Relaxed structures from a DFT study of Ba on Si's site in SiO2 (P3221)

They can include metastable forms and reference structures, such as a clean host or a free molecule. Learned potentials proposed many of the starting structures, and made any amorphous part.

A periodic cell (108 O and 54 Si atoms), relaxed in r2SCAN:
162
Lattice="7.3794 -4.2605 -10.8317 0 8.521 -10.8317 7.3794 4.2605 10.8317" pbc="T T T"
O 8.761 5.419 -17.42
O 5.696 3.651 -16.88
Si 6.231 2.265 -16.254
O 7.693 2.498 -15.617
O 7.699 6.013 -15.078
Si 8.694 1.992 -14.452
Si 6.231 6.256 -14.454
Si 11.157 6.256 -14.45
O 8.169 0.609 -13.812
O 5.695 4.88 -13.808
O 10.627 4.869 -13.82
O 8.759 3.108 -13.285
O 6.287 7.381 -13.296
O 11.221 7.363 -13.274
Si 7.239 -0.009 -12.642
Si 4.772 4.254 -12.639
Si 9.697 4.254 -12.649
O 6.304 1.135 -11.998
O 3.83 5.387 -11.985
O 8.762 5.397 -12.003
O 8.179 -0.623 -11.48
O 5.723 3.639 -11.486
O 10.637 3.642 -11.486
O 3.258 7.898 -11.482
O 8.165 7.894 -11.486
O 13.103 7.903 -11.482
Si 6.243 2.258 -10.837
Si 3.785 6.52 -10.832
Si 8.703 6.518 -10.841
O 7.702 2.49 -10.194
O 5.253 6.758 -10.209
O 10.167 6.761 -10.21
O 7.713 -2.503 -9.665
O 5.241 1.765 -9.668
O 10.164 1.753 -9.68
O 7.711 6.017 -9.666
O 12.628 6.018 -9.677
O 2.794 6.035 -9.649
Si 6.25 -2.268 -9.031
Si 3.778 2.001 -9.035
Si 8.707 1.988 -9.031
Si 1.323 6.263 -9.028
Si 6.247 6.256 -9.035
Si 11.166 6.257 -9.041
O 8.19 0.606 -8.384
O 5.713 4.875 -8.397
O 10.634 4.875 -8.404
O 3.25 9.141 -8.395
O 8.172 9.143 -8.399
O 13.105 9.132 -8.387
O 6.307 -1.145 -7.87
O 3.837 3.119 -7.868
O 8.774 3.108 -7.868
O 1.37 7.386 -7.866
O 6.306 7.376 -7.871
O 11.229 7.372 -7.874
Si 7.238 0.002 -7.225
Si 4.774 4.265 -7.231
Si 9.702 4.262 -7.233
Si 2.312 8.53 -7.229
Si 7.239 8.525 -7.232
Si 12.156 8.523 -7.229
O 6.301 1.156 -6.602
O 11.227 1.157 -6.598
O 3.841 5.415 -6.596
O 8.765 5.408 -6.595
O 13.676 5.416 -6.596
O 6.302 9.668 -6.589
O 11.213 9.672 -6.606
O 3.251 -0.609 -6.067
O 0.787 3.656 -6.054
O 5.706 3.65 -6.061
O 10.638 3.655 -6.064
O 3.245 7.911 -6.063
O 8.18 7.91 -6.071
O 8.153 -0.61 -6.041
Si 3.776 -1.996 -5.434
Si 8.693 -1.993 -5.413
Si 1.315 2.269 -5.423
Si 6.233 2.265 -5.427
Si 11.156 2.268 -5.426
Si 3.773 6.528 -5.426
Si 8.699 6.526 -5.429
O 5.242 -1.771 -4.802
O 10.156 -1.754 -4.78
O 2.774 2.503 -4.78
O 7.692 2.501 -4.783
O 12.613 2.504 -4.779
O 5.234 6.764 -4.786
O 10.159 6.762 -4.786
O 5.233 1.754 -4.264
O 10.151 1.757 -4.267
O 2.774 6.019 -4.262
O 7.696 6.026 -4.266
O 12.616 6.013 -4.255
O 5.24 10.286 -4.256
O 10.159 10.282 -4.264
Si 3.775 1.992 -3.618
Si 8.694 1.995 -3.62
Si 13.614 1.992 -3.618
Si 6.235 6.254 -3.624
Si 11.154 6.254 -3.619
Si 8.697 10.514 -3.627
O 3.248 0.607 -2.983
O 8.168 0.614 -2.977
O 13.084 0.607 -2.984
O 5.712 4.865 -2.992
O 10.625 4.871 -2.985
O 8.162 9.127 -3.003
O 8.763 3.108 -2.451
O 3.845 3.105 -2.449
O 13.684 3.102 -2.446
O 6.3 7.363 -2.45
O 11.217 7.367 -2.448
O 8.764 11.619 -2.448
Si 2.318 -0.011 -1.814
Si 7.229 -0.004 -1.815
Si 12.158 -0.008 -1.81
Si 4.782 4.255 -1.818
Si 9.7 4.253 -1.812
Si 7.239 8.515 -1.824
O 1.382 1.133 -1.171
O 6.296 1.139 -1.165
O 11.222 1.134 -1.164
O 3.853 5.406 -1.179
O 8.767 5.396 -1.165
O 6.309 9.662 -1.179
O 5.721 3.645 -0.653
O 10.648 3.64 -0.656
O 8.185 7.905 -0.666
Si 1.326 2.255 -0.008
Si 6.242 2.264 -0.006
Si 11.167 2.26 -0.005
Si 3.785 6.521 -0.012
Si 8.704 6.526 -0.012
Si 6.249 10.779 -0.012
O 2.791 2.495 0.621
O 7.707 2.502 0.623
O 12.632 2.489 0.628
O 5.242 6.766 0.632
O 10.165 6.767 0.625
O 7.713 11.014 0.623
O 5.247 1.767 1.165
O 10.167 1.773 1.167
O 7.704 6.035 1.158
Si 3.782 2.001 1.797
Si 8.701 2.005 1.796
Si 6.242 6.263 1.797
O 5.719 4.875 2.431
O 10.629 4.878 2.431
O 8.174 9.14 2.441
O 3.84 3.122 2.959
O 8.754 3.123 2.962
O 6.303 7.375 2.969
Si 4.778 4.266 3.597
Si 9.694 4.267 3.6
Si 7.235 8.526 3.606
O 8.764 5.419 4.236
O 5.708 3.647 4.766
Si 6.238 2.267 5.407
O 7.701 2.509 6.041
O 7.693 6.016 6.57

A periodic cell (1 Ba, 108 O and 53 Si atoms, charge +3, atomic moments summing to 2.5 μB), relaxed in r2SCAN:
162
Lattice="7.3794 -4.2605 -10.8317 0 8.521 -10.8317 7.3794 4.2605 10.8317" pbc="T T T"
Ba 8.025 4.295 -18.27
O 9.653 5.106 -16.495
O 7.599 2.524 -15.707
O 7.735 6.131 -15.119
Si 8.546 2.057 -14.463
Si 6.245 6.244 -14.471
Si 11.303 6.303 -14.211
O 5.902 4.774 -13.897
O 7.99 0.703 -13.807
O 10.631 4.926 -13.723
O 8.659 3.221 -13.368
O 6.266 7.372 -13.32
O 11.491 7.259 -12.939
Si 4.873 4.239 -12.761
Si 7.024 0.047 -12.683
Si 9.602 4.306 -12.634
O 3.999 5.521 -12.328
O 6.104 1.182 -12.017
O 8.646 5.452 -12.04
O 7.921 -0.617 -11.508
O 5.649 3.682 -11.458
O 3.139 7.86 -11.468
O 10.466 3.624 -11.449
O 8.051 7.926 -11.442
O 13.305 8.069 -11.262
Si 3.734 6.422 -11.03
Si 8.502 -1.96 -10.877
Si 6.124 2.274 -10.82
Si 11.034 2.26 -10.816
Si 8.56 6.522 -10.83
Si 13.671 6.621 -10.629
O 7.606 2.44 -10.204
O 2.644 5.595 -10.163
O 5.056 6.718 -10.163
O 10.024 6.722 -10.19
O 7.523 -2.565 -9.704
O 10.048 1.668 -9.688
O 7.545 5.973 -9.7
O 5.158 1.793 -9.62
O 12.522 6.107 -9.622
Si 6.051 -2.245 -9.064
Si 1.486 5.828 -9.097
Si 8.596 1.942 -9.03
Si 3.671 1.952 -9.019
Si 6.101 6.224 -9.031
Si 11.023 6.224 -9.037
O 3.085 9.154 -8.873
O 7.957 9.195 -8.543
O 8.058 0.56 -8.384
O 10.553 4.823 -8.401
O 12.901 9.115 -8.445
O 5.554 4.883 -8.336
O 3.666 8.29 -8.081
O 8.708 3.042 -7.857
O 3.676 3.112 -7.879
O 6.209 7.365 -7.894
O 6.321 -1.327 -7.774
O 2.087 6.579 -7.777
O 11.01 7.335 -7.849
Si 7.157 8.528 -7.309
Si 11.947 8.48 -7.26
Si 7.384 -0.258 -7.182
Si 4.83 4.008 -7.209
Si 9.646 4.186 -7.218
O 13.761 5.402 -6.755
O 11.113 1.031 -6.59
O 6.232 9.627 -6.571
O 11.102 9.624 -6.553
O 5.926 3.117 -6.46
O 8.713 5.317 -6.532
O 8.546 -1.128 -6.444
O 13.045 7.827 -6.221
O 8.182 7.901 -6.225
O 6.597 0.617 -6.112
O 10.629 3.566 -6.092
O 4.151 4.935 -6.058
O 3.183 -0.656 -6.04
O 0.728 3.589 -6.043
Si 13.528 6.419 -5.523
Si 8.659 6.549 -5.497
Si 3.722 -2.024 -5.391
Si 6.357 2.024 -5.377
Si 1.274 2.201 -5.419
Si 11.144 2.183 -5.443
Si 9.005 -1.971 -5.154
O 12.644 2.34 -4.875
O 2.777 2.413 -4.87
O 5.221 -1.864 -4.814
Si 4.098 5.837 -4.778
O 10.089 6.803 -4.809
O 5.098 7.119 -4.811
O 7.734 2.515 -4.709
O 10.295 -1.397 -4.4
O 12.508 5.888 -4.418
O 7.573 6.19 -4.31
O 10.196 1.74 -4.213
O 5.242 1.806 -4.231
O 2.65 6.028 -4.212
O 5.278 10.264 -4.187
O 10.144 10.272 -4.193
Si 3.748 1.97 -3.667
Si 11.097 6.228 -3.684
Si 6.184 6.634 -3.685
Si 8.736 1.953 -3.575
Si 13.595 1.964 -3.626
Si 8.669 10.529 -3.607
O 5.158 5.227 -3.407
O 8.213 0.526 -3.017
O 10.51 4.878 -3.041
O 3.25 0.629 -2.938
O 13.156 0.595 -2.893
O 8.126 9.159 -2.937
O 3.733 3.19 -2.58
O 11.315 7.349 -2.553
O 13.51 3.165 -2.541
O 8.683 11.682 -2.475
O 8.742 3.034 -2.381
O 6.223 7.496 -2.354
Si 4.635 4.365 -1.992
Si 7.214 -0.004 -1.854
Si 2.263 0.012 -1.818
Si 9.621 4.271 -1.837
Si 7.247 8.608 -1.705
Si 12.316 0.04 -1.633
O 6.315 1.229 -1.325
O 1.356 1.174 -1.156
O 3.765 5.427 -1.189
O 8.638 5.398 -1.239
O 11.294 1.169 -1.113
O 5.866 3.81 -1.12
O 6.446 9.803 -0.99
O 10.582 3.714 -0.67
O 8.135 7.878 -0.596
Si 6.267 2.455 -0.292
Si 11.053 2.327 -0.021
Si 8.597 6.45 -0.01
O 7.62 2.667 0.542
O 10.055 6.637 0.626
O 2.516 2.695 0.686
O 12.469 2.66 0.694
O 5.114 6.752 0.652
O 5.089 2.097 0.779
O 10.021 1.775 1.089
O 7.561 5.933 1.118
O 7.678 11.047 1.08
Si 3.743 2.243 1.582
Si 8.562 2.054 1.719
Si 6.119 6.182 1.786
O 8.152 8.759 2.297
O 5.57 4.782 2.379
O 10.585 4.824 2.483
O 3.852 2.952 2.998
O 8.671 3.088 2.952
O 6.195 7.235 3.013
Si 4.729 4.191 3.624
Si 9.617 4.208 3.621
Si 7.205 8.361 3.559
O 8.654 5.337 4.257
O 5.676 3.608 4.785
Si 6.228 2.23 5.421
O 7.708 2.461 6.01
O 7.721 6.029 6.658

A periodic cell (1 Ba, 48 O and 23 Si atoms, charge -2), relaxed in r2SCAN:
72
Lattice="-4.9196 -8.521 0 -9.8392 0 0 0 0 -10.8317" pbc="T T T"
Si -13.393 -6.219 -10.788
Si -6.224 -1.954 -10.673
O -9.478 -2.266 -10.538
O -11.848 -6.01 -10.368
O -6.959 -5.855 -10.151
O -4.715 -1.694 -10.152
O -2.239 -2.564 -9.875
O -9.348 -6.771 -9.737
O -4.496 -6.477 -9.493
O -7.194 -2.52 -9.5
Si -10.896 -6.804 -9.27
O -11.38 -8.272 -9.094
Si -8.789 -2.651 -9.111
Si -3.597 -2.162 -9.097
Si -5.979 -6.218 -8.879
O -9.181 -4.184 -8.67
O -6.459 -7.623 -8.253
O -4.087 -3.439 -8.256
O -3.325 -0.963 -8.078
O -9.383 -1.755 -7.984
O -10.962 -5.88 -7.889
O -6.071 -4.983 -7.825
Si -10.051 -4.641 -7.369
Ba -7.94 -0.032 -7.196
Si -2.378 -0.002 -7.22
Si -5.124 -3.879 -7.086
O -4.41 -6.725 -6.569
O -10.981 -3.52 -6.635
O -6.018 -2.627 -6.557
O -8.248 -7.579 -6.346
O -9.016 -5.095 -6.205
O -1.502 -0.881 -6.193
O -4.259 -4.333 -5.776
Si -10.872 -2.295 -5.574
Si -8.515 -6.359 -5.352
Si -3.857 -5.877 -5.384
O -6.445 -0.264 -5.297
Si -5.946 -1.732 -5.157
O -12.11 -6.041 -4.971
O -9.37 -2.063 -4.988
O -4.395 -1.761 -4.704
O -7.156 -5.931 -4.591
O -9.619 -6.82 -4.282
O -1.997 -2.652 -4.292
O -6.899 -2.552 -4.076
O -4.569 -6.315 -3.983
Si -11.138 -6.574 -3.783
Si -8.445 -2.309 -3.67
Si -3.419 -2.329 -3.58
Si -6.078 -6.352 -3.468
O -6.404 -7.849 -2.961
O -8.979 -3.647 -2.959
O -11.673 -7.756 -2.838
O -4.137 -3.575 -2.846
O -10.983 -5.346 -2.722
O -8.621 -1.052 -2.648
O -3.267 -1.175 -2.45
O -6.129 -5.295 -2.252
Si -10.032 -4.328 -1.948
Si -12.635 -8.515 -1.811
Si -2.384 -0.002 -1.809
Si -5.088 -4.188 -1.686
O -11.09 -3.232 -1.387
O -8.198 -7.373 -1.145
O -13.567 -7.448 -1.014
O -6.035 -3.138 -0.95
O -9.105 -4.981 -0.79
O -6.804 -0.757 -0.739
O -1.448 -0.665 -0.677
O -4.063 -4.855 -0.637
Si -11 -2.172 -0.176
Si -8.375 -6.207 -0.032

A periodic cell (1 Ba, 48 O and 23 Si atoms, charge -2), relaxed in r2SCAN:
72
Lattice="-4.9196 -8.521 0 -9.8392 0 0 0 0 -10.8317" pbc="T T T"
Si -13.43 -6.235 -10.777
Si -8.408 -6.212 -10.829
Si -6.247 -2.023 -10.709
O -9.511 -2.191 -10.424
O -11.89 -6.071 -10.337
O -4.749 -1.765 -10.161
O -7.026 -5.863 -10.062
O -2.264 -2.603 -9.877
O -9.415 -6.87 -9.785
O -4.567 -6.453 -9.51
O -7.2 -2.632 -9.55
Si -10.946 -6.886 -9.249
Si -8.769 -2.725 -9.072
Si -3.609 -2.154 -9.101
O -11.454 -8.342 -9.033
Si -5.996 -6.148 -8.811
O -9.23 -4.263 -8.716
O -3.303 -0.865 -8.207
O -6.429 -7.514 -8.069
O -4.05 -3.367 -8.148
O -10.961 -5.954 -7.877
O -6.096 -4.875 -7.802
O -9.265 -1.919 -7.837
Si -10.062 -4.705 -7.381
Si -7.332 -8.52 -7.208
Ba -8.041 -0.019 -7.129
Si -5.142 -3.799 -7.026
O -4.117 -6.391 -6.826
O -10.986 -3.594 -6.614
O -6.023 -2.516 -6.545
O -8.328 -7.7 -6.263
O -1.502 -0.939 -6.273
O -9.003 -5.17 -6.242
O -4.37 -4.226 -5.641
Si -10.877 -2.332 -5.598
Si -3.798 -5.757 -5.44
Si -8.558 -6.415 -5.335
O -6.472 -0.172 -5.271
Si -5.966 -1.64 -5.134
O -9.399 -2.074 -4.966
O -12.1 -5.898 -4.883
O -7.176 -5.998 -4.614
O -4.426 -1.669 -4.646
O -2.026 -2.627 -4.321
O -9.65 -6.789 -4.226
O -4.602 -6.479 -4.207
O -6.918 -2.489 -4.073
Si -11.165 -6.538 -3.719
Si -8.467 -2.316 -3.655
Si -3.423 -2.289 -3.575
Si -6.05 -6.419 -3.542
O -6.368 -7.889 -2.959
O -8.96 -3.681 -2.96
O -4.09 -3.57 -2.857
O -11.744 -7.736 -2.819
O -10.98 -5.36 -2.606
O -8.663 -1.076 -2.614
O -6.024 -5.334 -2.354
O -3.251 -1.165 -2.416
Si -10.008 -4.314 -1.904
Si -7.29 -8.503 -1.788
Si -7.753 -0.013 -1.787
Si -5.053 -4.205 -1.727
O -11.027 -3.169 -1.377
O -8.163 -7.309 -1.173
O -13.613 -7.478 -0.987
O -6.047 -3.176 -1.018
O -9.091 -4.939 -0.725
O -4.05 -4.865 -0.654
O -6.823 -0.79 -0.735
O -1.484 -0.633 -0.609
Si -11.006 -2.144 -0.135

A periodic cell (1 Ba, 48 O and 23 Si atoms, charge -2), relaxed in r2SCAN:
72
Lattice="-4.9196 -8.521 0 -9.8392 0 0 0 0 -10.8317" pbc="T T T"
Si -13.428 -6.234 -10.775
Si -8.43 -6.207 -10.788
Si -6.237 -2.059 -10.698
O -9.492 -2.337 -10.567
O -11.903 -6.048 -10.304
O -4.74 -1.803 -10.141
O -7.074 -5.843 -9.986
O -2.264 -2.685 -9.921
O -9.462 -6.87 -9.772
O -4.598 -6.395 -9.533
O -7.212 -2.573 -9.52
Si -10.98 -6.845 -9.182
Si -8.803 -2.651 -9.124
Si -3.559 -2.153 -9.109
O -11.526 -8.274 -8.898
Si -5.99 -6.085 -8.782
O -9.152 -4.166 -8.599
O -3.154 -0.814 -8.333
O -3.997 -3.274 -8.051
O -9.455 -1.704 -8.074
O -6.331 -7.433 -7.957
O -10.935 -5.858 -7.861
O -6.076 -4.801 -7.791
Si -10.053 -4.628 -7.328
Si -7.32 -8.467 -7.233
Ba -13.145 -8.469 -7.058
O -3.897 -6.136 -6.955
Si -5.127 -3.747 -6.985
O -10.98 -3.49 -6.606
O -6.042 -2.472 -6.537
O -8.427 -7.645 -6.41
O -1.561 -0.856 -6.196
O -9.057 -5.109 -6.139
O -4.435 -4.177 -5.55
Si -10.924 -2.264 -5.554
Si -3.754 -5.678 -5.471
Si -8.605 -6.439 -5.363
O -6.537 -0.119 -5.293
Si -6.005 -1.579 -5.142
O -9.43 -2.015 -4.946
O -12.101 -5.842 -4.818
O -7.194 -6.104 -4.661
O -4.465 -1.584 -4.637
O -4.627 -6.574 -4.392
O -2.07 -2.582 -4.296
O -9.665 -6.876 -4.247
O -6.945 -2.44 -4.075
Si -11.169 -6.595 -3.72
Si -6.025 -6.464 -3.619
Si -8.491 -2.312 -3.639
Si -3.469 -2.215 -3.566
O -8.978 -3.704 -2.99
O -6.315 -7.895 -2.932
O -11.784 -7.785 -2.83
O -4.124 -3.49 -2.844
O -10.924 -5.462 -2.574
O -5.972 -5.331 -2.478
O -8.684 -1.117 -2.549
O -3.278 -1.094 -2.412
Si -10.006 -4.35 -1.915
Si -7.261 -8.487 -1.765
Si -5.058 -4.215 -1.756
Si -7.751 -0.048 -1.754
O -11.079 -3.218 -1.453
O -8.103 -7.289 -1.123
O -6.072 -3.247 -0.977
O -13.597 -7.516 -0.939
O -9.091 -4.94 -0.713
O -4.033 -4.9 -0.726
O -6.776 -0.807 -0.725
O -1.478 -0.684 -0.609
Si -11.016 -2.217 -0.19

A periodic cell (1 Ba, 48 O and 23 Si atoms, atomic moments summing to 1.7 μB), relaxed in r2SCAN:
72
Lattice="-4.9196 -8.521 0 -9.8392 0 0 0 0 -10.8317" pbc="T T T"
Si -3.621 -6.257 -10.758
Si -10.938 -1.974 -10.812
O -4.749 -1.866 -10.24
O -11.982 -6.161 -10.136
O -7.12 -5.935 -10.078
O -9.558 -1.811 -9.976
O -9.53 -6.939 -9.81
O -7.177 -2.8 -9.811
O -2.229 -2.503 -9.801
O -4.658 -6.602 -9.555
Si -10.97 -6.861 -9.057
Si -8.597 -2.771 -9.066
Si -3.653 -2.201 -9.116
Si -6.091 -6.244 -8.89
O -9.293 -4.209 -8.753
O -11.525 -8.313 -8.624
O -4.015 -3.506 -8.248
O -3.53 -0.911 -8.153
O -6.508 -7.61 -8.112
O -6.046 -5.047 -7.801
O -10.844 -5.917 -7.747
O -8.543 -2.27 -7.538
Si -10.013 -4.612 -7.329
Ba -13.688 -8.514 -7.239
Si -7.523 -8.52 -7.235
Si -5.097 -3.913 -7.116
O -3.612 -6.245 -6.926
O -10.965 -3.478 -6.65
O -5.938 -2.612 -6.698
O -1.583 -0.913 -6.369
O -8.431 -7.602 -6.305
O -8.932 -5.012 -6.194
O -6.611 -0.203 -5.849
O -4.383 -4.316 -5.69
Si -11.016 -2.271 -5.574
Si -3.675 -5.754 -5.395
Si -6.064 -1.653 -5.399
Si -8.563 -6.321 -5.335
O -9.589 -1.905 -4.903
O -12.091 -5.729 -4.654
O -7.142 -6.02 -4.643
O -4.626 -1.571 -4.643
O -4.632 -6.725 -4.491
O -2.214 -2.564 -4.391
O -7.078 -2.343 -4.316
O -9.662 -6.669 -4.217
Si -8.556 -2.251 -3.696
Si -6.005 -6.557 -3.643
Si -11.108 -6.409 -3.564
Si -3.588 -2.234 -3.611
O -6.423 -7.986 -3.027
O -8.992 -3.654 -3.017
O -4.074 -3.626 -2.954
O -11.679 -7.777 -2.923
O -8.611 -1.081 -2.569
O -5.823 -5.51 -2.439
O -10.949 -5.336 -2.367
O -3.346 -1.189 -2.397
Si -7.354 -8.519 -1.812
Si -4.989 -4.288 -1.809
Si -9.919 -4.233 -1.818
Si -7.674 0 -1.813
O -6.032 -3.196 -1.264
O -8.254 -7.317 -1.232
O -10.768 -3.022 -1.185
O -13.514 -7.429 -1.051
O -8.998 -4.886 -0.671
O -6.761 -0.752 -0.709
O -4.057 -4.856 -0.608
O -1.517 -0.543 -0.592
Si -6.193 -2.122 -0.068
Si -8.498 -6.273 -0.017

A periodic cell (1 Ba, 48 O and 23 Si atoms, charge +3, atomic moments summing to 2.5 μB), relaxed in r2SCAN:
72
Lattice="-4.9196 -8.521 0 -9.8392 0 0 0 0 -10.8317" pbc="T T T"
Si -8.583 -6.404 -10.817
Si -13.574 -6.484 -10.726
O -4.47 -1.991 -10.438
O -9.393 -1.887 -10.304
O -12.218 -6.104 -9.925
O -7.258 -6.117 -9.945
O -9.732 -7.041 -9.793
O -6.871 -2.84 -9.812
O -4.762 -7.044 -9.587
O -2.016 -2.35 -9.576
Si -8.216 -2.178 -9.272
Si -10.911 -6.232 -9.072
Si -3.566 -2.288 -9.136
Si -6.153 -6.575 -8.898
O -7.665 -0.647 -8.886
O -10.335 -4.883 -8.46
O -4.042 -3.668 -8.44
O -6.601 -7.92 -8.087
O -3.735 -1.118 -8.018
O -8.785 -2.862 -7.907
O -5.856 -5.439 -7.78
O -11.477 -6.851 -7.394
Si -5.025 -4.153 -7.271
Si -9.735 -4.016 -7.242
Si -2.839 -0.103 -7.17
O -12.727 -6.376 -7.104
Ba -9.202 -0.211 -6.865
O -5.982 -2.988 -6.69
O -8.708 -7.502 -6.537
O -10.989 -3.289 -6.534
O -8.947 -4.911 -6.171
O -4.106 -4.577 -5.965
O -1.909 -0.856 -6.039
O -6.755 -0.63 -5.791
Si -8.559 -6.307 -5.444
Si -3.421 -5.87 -5.361
Si -1.33 -2.218 -5.343
Si -6.094 -2.096 -5.348
O -7.016 -6.215 -4.977
O -9.665 -1.869 -4.794
O -4.526 -6.893 -4.734
O -11.891 -5.841 -4.617
O -4.681 -1.946 -4.617
O -7.219 -2.641 -4.337
O -9.488 -6.674 -4.181
O -2.205 -2.726 -4.144
Si -5.978 -6.72 -3.856
Si -8.638 -2.375 -3.599
Si -10.933 -6.554 -3.49
Si -3.628 -2.393 -3.467
O -6.478 -8.082 -3.15
O -11.563 -7.96 -3.028
O -9.137 -3.74 -2.916
O -3.987 -3.818 -2.827
O -5.796 -5.64 -2.699
O -8.517 -1.192 -2.523
O -3.485 -1.198 -2.404
O -10.923 -5.568 -2.228
Si -2.476 -0.05 -1.88
Si -5.042 -4.515 -1.84
Si -7.507 -0.131 -1.838
Si -10.014 -4.353 -1.695
O -6.053 -3.361 -1.351
O -8.279 -7.376 -1.229
O -10.971 -3.208 -1.092
O -13.309 -7.564 -1.044
O -6.527 -0.86 -0.788
O -1.512 -0.623 -0.711
O -4.33 -5.142 -0.539
O -9.093 -4.958 -0.501
Si -5.943 -2.234 -0.207
Si -10.924 -2.01 -0.021

A periodic cell (1 Ba, 48 O and 23 Si atoms, charge +3, net moment 3 μB), relaxed in HSE06:
72
Lattice="-4.9196 -8.521 0 -9.8392 0 0 0 0 -10.8317" pbc="T T T"
Si -1.092 -1.877 -10.628
O -7.22 -5.898 -10.219
O -12.196 -5.763 -10.156
O -7.241 -2.854 -10.087
O -4.779 -1.938 -10.133
O -9.703 -6.672 -9.875
O -4.784 -6.54 -9.658
O -2.234 -2.51 -9.691
O -9.586 -1.69 -9.698
Si -11.079 -6.334 -9.182
Si -8.43 -2.684 -9.06
Si -6.279 -6.307 -9.031
Si -3.682 -2.316 -9.019
O -11.832 -7.878 -8.815
O -9.163 -4.021 -8.55
O -6.756 -7.686 -8.288
O -4.033 -3.678 -8.224
O -6.308 -0.263 -8.121
O -3.633 -1.105 -7.958
O -6.141 -5.2 -7.874
O -10.984 -5.614 -7.76
O -7.836 -2.021 -7.681
Ba -14.14 -8.447 -7.592
Si -7.693 -8.518 -7.217
Si -4.869 -4.522 -7.158
Si -9.993 -4.44 -7.217
O -10.844 -3.199 -6.623
O -3.957 -5.736 -6.526
O -8.656 -7.544 -6.401
O -1.649 -0.707 -6.247
O -9 -4.971 -6.082
O -5.392 -3.625 -5.936
O -12.699 -7.928 -5.481
Si -10.947 -2.055 -5.496
Si -8.563 -6.328 -5.338
Si -13.233 -6.382 -5.149
O -7.025 -6.235 -4.858
O -9.482 -1.66 -4.931
Si -5.546 -2.688 -4.687
O -11.918 -5.68 -4.608
O -4.515 -1.438 -4.634
O -2.09 -2.487 -4.285
O -7.025 -2.427 -4.267
O -9.501 -6.579 -4.058
O -4.566 -6.635 -4.1
Si -8.506 -2.102 -3.696
Si -6.099 -6.563 -3.592
Si -3.446 -2.058 -3.569
Si -10.945 -6.276 -3.424
O -4.501 -3.447 -3.381
O -9.087 -3.456 -3.064
O -6.494 -7.942 -2.87
O -11.51 -7.627 -2.779
O -6.184 -5.314 -2.566
O -8.433 -0.948 -2.586
O -10.982 -5.114 -2.32
O -3.272 -1.29 -2.199
Si -5.21 -4.2 -1.98
Si -12.474 -8.404 -1.756
Si -9.917 -4.025 -1.811
Si -7.381 -8.504 -1.638
O -5.985 -2.93 -1.449
O -8.438 -7.382 -1.193
O -13.483 -7.371 -1.03
O -10.659 -2.831 -1.048
O -4.199 -4.804 -0.895
O -8.953 -4.777 -0.778
O -6.681 -0.598 -0.591
O -1.558 -0.437 -0.378
Si -8.604 -6.188 -0.133
Si -6.154 -2.041 -0.118
Si -3.764 -6.119 -0.044

A periodic cell (1 Ba, 48 O and 23 Si atoms, charge +1, net moment 1 μB), relaxed in HSE06:
72
Lattice="-4.9196 -8.521 0 -9.8392 0 0 0 0 -10.8317" pbc="T T T"
Si -13.559 -6.463 -10.725
Si -8.676 -6.429 -10.732
O -4.57 -1.985 -10.364
O -9.435 -1.999 -10.302
O -7.001 -2.996 -9.979
O -12.226 -6.106 -9.918
O -7.358 -6.096 -9.868
O -9.803 -7.058 -9.712
O -4.834 -6.932 -9.649
O -2.089 -2.393 -9.638
Si -8.183 -2.147 -9.279
Si -3.602 -2.284 -9.12
Si -6.182 -6.51 -8.887
Si -11.011 -6.305 -8.916
O -7.663 -0.737 -8.843
O -10.397 -4.881 -8.502
O -4.063 -3.637 -8.374
O -6.56 -7.875 -8.085
O -3.652 -1.109 -8.004
O -8.762 -2.932 -7.935
O -5.913 -5.369 -7.775
O -11.548 -6.972 -7.424
Si -9.741 -4.049 -7.31
Si -5.057 -4.123 -7.215
Si -2.75 -0.099 -7.166
O -12.807 -6.34 -7.079
Ba -9.002 -0.196 -7.026
O -6 -2.933 -6.659
O -8.644 -7.557 -6.484
O -10.953 -3.3 -6.533
O -8.974 -4.967 -6.226
O -1.788 -0.837 -6.068
O -4.213 -4.559 -5.886
O -6.699 -0.604 -5.667
Si -3.436 -5.899 -5.5
Si -8.58 -6.319 -5.447
Si -11.068 -2.198 -5.378
Si -6.069 -2.098 -5.287
O -7.064 -6.174 -4.918
O -4.558 -6.898 -4.798
O -9.569 -1.903 -4.816
O -11.977 -5.842 -4.616
O -4.636 -1.938 -4.6
O -7.152 -2.681 -4.251
O -9.553 -6.677 -4.217
O -2.131 -2.633 -4.168
Si -5.944 -6.679 -3.88
Si -8.596 -2.392 -3.583
Si -10.999 -6.541 -3.53
Si -3.553 -2.357 -3.478
O -6.469 -7.991 -3.09
O -11.584 -7.948 -3.016
O -9.124 -3.739 -2.889
O -5.701 -5.572 -2.759
O -3.85 -3.784 -2.832
O -8.518 -1.183 -2.533
O -3.448 -1.151 -2.426
O -10.946 -5.552 -2.277
Si -4.942 -4.469 -1.885
Si -7.518 -0.129 -1.823
Si -2.455 -0.022 -1.84
Si -10.036 -4.366 -1.697
O -5.946 -3.312 -1.43
O -8.292 -7.421 -1.119
O -11.014 -3.23 -1.132
O -13.324 -7.567 -1.034
O -6.536 -0.88 -0.81
O -1.488 -0.658 -0.719
O -4.249 -5.118 -0.596
O -9.146 -5.019 -0.524
Si -6.01 -2.272 -0.199
Si -10.924 -2.061 -0.026
